Computed properties of SrCaSi4 (P2/c)

SrCaSi4 was derived from SrSi2 (I41/amd) by replacing 50% of the Sr by Ca in an ordered pattern.

How was it computed?
VASP relaxed the cell in r2SCAN, with PBE PAW potentials (Si, Ca_sv, Sr_sv), a 450 eV cutoff, Gaussian smearing of 0.1 eV. A copy was also relaxed with PBEsol (GPAW) and the machine-learned potential PET-OMAD-S.

Computing times, on virtual CPUs of a shared server
Method | k-points | One run
r2SCAN (VASP) | 5×5×5 | not given
r2SCAN (GPAW) | 5×5×5 | 2.7 min on 8 CPUs
PBEsol (GPAW) | 5×5×5 | 3.2 min on 4 CPUs
SCAN (VASP) | 5×5×5 | not given
PET-OMAD-S | n/a | under 1 s on 1 CPU
One run is the wall time to compute the 12-atom cell from scratch, at fixed geometry with those k-points, plus any analysis of its bands, orbitals and charges, which differs between methods.

The density of states is a broadened average over interpolated bands, and can be 20% or more from the value at the Fermi level itself. The orbitals' densities at the program's own Fermi level add up to more than the r2SCAN density of states. Two such values in three are over 10% too low, and some by half.

What does the calculation predict?
Formation energy (eV/atom): r2SCAN gives −0.397, PBEsol gives −0.414, PET-OMAD-S gives −0.424
Volume per atom (Å³): r2SCAN gives 21.72, PBEsol gives 21.24, PET-OMAD-S gives 21.01
Bulk modulus (GPa): PET-OMAD-S gives 59
Density of states within 0.4 eV of E_F (states/eV per atom): r2SCAN gives 0.26, PBEsol gives 0.28

It has no band gap in r2SCAN, and the states at the Fermi level are mainly Si p and Si s.

What is known of its stability?
At 0 K, PET-OMAD-S finds no imaginary vibration in a supercell of 48 atoms. Its r2SCAN energy of mixing from SrSi2 and CaSi2 in the I41/amd structure is +7 meV/atom.

Where are the atoms?
The crystal is monoclinic (P2/c). Its primitive cell in POSCAR format:
SrCaSi4
1.0
0.004 4.3679 -4.3679
0 -4.3746 -4.3746
-6.8213 -2.187 2.187
Si Ca Sr
8 2 2
Direct
0.9196 0.2551 0.3307
0.4113 0.7445 0.3305
0.4196 0.4949 0.8307
0.9113 0.0055 0.8305
0.0804 0.2551 0.6693
0.5887 0.7445 0.6695
0.0887 0.0055 0.1695
0.5804 0.4949 0.1693
0.5 0.2496 0.5
0 0.5004 0
0 0.7517 0.5
0.5 0.9983 0